MgCdCo2Te4 (I-4m2)

MgCdCo2Te4 was modelled from MgCdZn2O4 (I-4m2; itself made from ZnO by substitution) by replacing O by Te, then replacing Zn by Co.

Method
r2SCAN: meta-GGA DFT (VASP), gave the structure
HSE06: hybrid DFT (VASP), at the r2SCAN geometry
PBEsol: plane-wave DFT (VASP), relaxed for itself

Computing times, on virtual CPUs of a shared Intel Xeon server
Method | k-points | One run
r2SCAN (VASP) | 9×9×9 | not given
PBEsol (VASP) | 9×9×9 | not given
HSE06 (VASP) | 8×8×8 | not given
PBEsol+DMFT (w2dynamics) | 6×6×6 | 22 min on 8 CPUs
One run is the wall time to compute the 8-atom cell from scratch, at fixed geometry with those k-points, plus any analysis of its bands, orbitals and charges, which differs between methods. HSE06 (VASP) takes its exact exchange from every second k-point along each axis. DMFT's k-points and times are for primitive cells, which can have fewer atoms, and one run covers its bands and all the iterations of its loop.

A machine-learned potential finds that this structure, once disturbed, distorts and gains at least 54 meV per atom. r2SCAN tends to overstate a metal's moments. HSE06 tends to make a metal's bands too wide and its moments too large, so a GGA is often nearer to measurement. The density of states is a broadened average over interpolated bands, and can be 20% or more from the value at the Fermi level itself. The spins were started parallel, and another order may lie lower.

Structure
The crystal is tetragonal (I-4m2). Its primitive cell in POSCAR format:
MgCdCo2Te4
1.0
-2.8619 2.8619 5.7198
2.8619 -2.8619 5.7198
2.8619 2.8619 -5.7198
Te Mg Co Cd
4 1 2 1
Direct
0.7286 0.7286 0
0.2714 0.2714 0
0.477 0.977 0.5
0.023 0.523 0.5
0 0 0
0.5 0.5 0
0.25 0.75 0.5
0.75 0.25 0.5

Stability
At 0 K, the machine-learned potential MACE-MPA-0 finds it unstable, with imaginary vibration at the zone centre (down to 33i cm⁻¹).

Properties
Method | Formation energy (eV/atom) | Spin moment per atom (μB) | Volume per atom (Å³) | Density of states at E_F (states/eV per atom)
r2SCAN | −0.199 | 0.26 | 23.42 | 0.45
HSE06 | n/a | 0.25 | n/a | 0.21
PBEsol | −0.064 | 0.12 | 21.90 | 0.83

It has no band gap in r2SCAN, and the states at the Fermi level are mainly Co d and Te p. It has none in HSE06 either. Local-orbital PBEsol in the program SIESTA disagrees on the density of states at E_F, giving 1.26 states/eV per atom. Dynamical mean-field theory (PBEsol+DMFT in w2dynamics; U = 7.3 eV and J = 0.88 eV on Co d; a static U of 2 eV on Te p) describes the paramagnet at 600 K. Such results depend on U and J, and some true Mott insulators stay metals. The paramagnet is a metal whose quasiparticles are damped, so its mass enhancement is rough. It has a mass enhancement of 3.6 and unscreened d moments of up to 1.3 μB.